Relaxed structures: NbMoSSe3

In NbMoSSe3, every Nb atom was replaced by V, W or Re. Each began in the structure of NbMoSSe3, and the atoms and the lattice relaxed within its symmetry.

ReMoSSe3 (P3m1), unstable to distortion according to a learned potential, relaxed in r2SCAN+D3(BJ):
{"group": "P3m1", "cell": {"a": 3.256, "c": 12.721}, "sites": [["Mo", "1c", "2/3", "1/3", 0.7577], ["Re", "1b", "1/3", "2/3", 0.2467], ["S", "1b", "1/3", "2/3", 0.8767], ["Se", "1b", "1/3", "2/3", 0.6249], ["Se", "1c", "2/3", "1/3", 0.1163], ["Se", "1c", "2/3", "1/3", 0.3778]]}

ReMoSSe3 (P3m1), unstable to distortion according to a learned potential, relaxed in rVV10:
{"group": "P3m1", "cell": {"a": 3.295, "c": 12.911}, "sites": [["Mo", "1c", "2/3", "1/3", 0.7584], ["Re", "1b", "1/3", "2/3", 0.246], ["S", "1b", "1/3", "2/3", 0.8774], ["Se", "1b", "1/3", "2/3", 0.6246], ["Se", "1c", "2/3", "1/3", 0.1137], ["Se", "1c", "2/3", "1/3", 0.3799]]}

ReMoSSe3 (P3m1), unstable to distortion according to a learned potential, relaxed in HSE06+D3(BJ):
{"group": "P3m1", "cell": {"a": 3.167, "c": 12.345}, "sites": [["Mo", "1c", "2/3", "1/3", 0.7575], ["Re", "1b", "1/3", "2/3", 0.2469], ["S", "1b", "1/3", "2/3", 0.8806], ["Se", "1b", "1/3", "2/3", 0.6201], ["Se", "1c", "2/3", "1/3", 0.1101], ["Se", "1c", "2/3", "1/3", 0.3847]]}

VMoSSe3 (P3m1), held on the lattice of NbMoSSe3, spin-polarized, relaxed in r2SCAN+D3(BJ):
{"group": "P3m1", "cell": {"a": 3.344, "c": 12.742}, "sites": [["Mo", "1c", "2/3", "1/3", 0.7574], ["S", "1b", "1/3", "2/3", 0.874], ["Se", "1b", "1/3", "2/3", 0.6273], ["Se", "1c", "2/3", "1/3", 0.1233], ["Se", "1c", "2/3", "1/3", 0.3709], ["V", "1b", "1/3", "2/3", 0.247]]}

VMoSSe3 (P3m1), held on the lattice of NbMoSSe3, spin-polarized, relaxed in rVV10:
{"group": "P3m1", "cell": {"a": 3.393, "c": 12.863}, "sites": [["Mo", "1c", "2/3", "1/3", 0.7581], ["S", "1b", "1/3", "2/3", 0.8751], ["Se", "1b", "1/3", "2/3", 0.6265], ["Se", "1c", "2/3", "1/3", 0.122], ["Se", "1c", "2/3", "1/3", 0.3717], ["V", "1b", "1/3", "2/3", 0.2466]]}

VMoSSe3 (P3m1), held on the lattice of NbMoSSe3, spin-polarized, relaxed in HSE06+D3(BJ):
{"group": "P3m1", "cell": {"a": 3.274, "c": 12.277}, "sites": [["Mo", "1c", "2/3", "1/3", 0.7569], ["S", "1b", "1/3", "2/3", 0.878], ["Se", "1b", "1/3", "2/3", 0.622], ["Se", "1c", "2/3", "1/3", 0.1194], ["Se", "1c", "2/3", "1/3", 0.376], ["V", "1b", "1/3", "2/3", 0.2477]]}
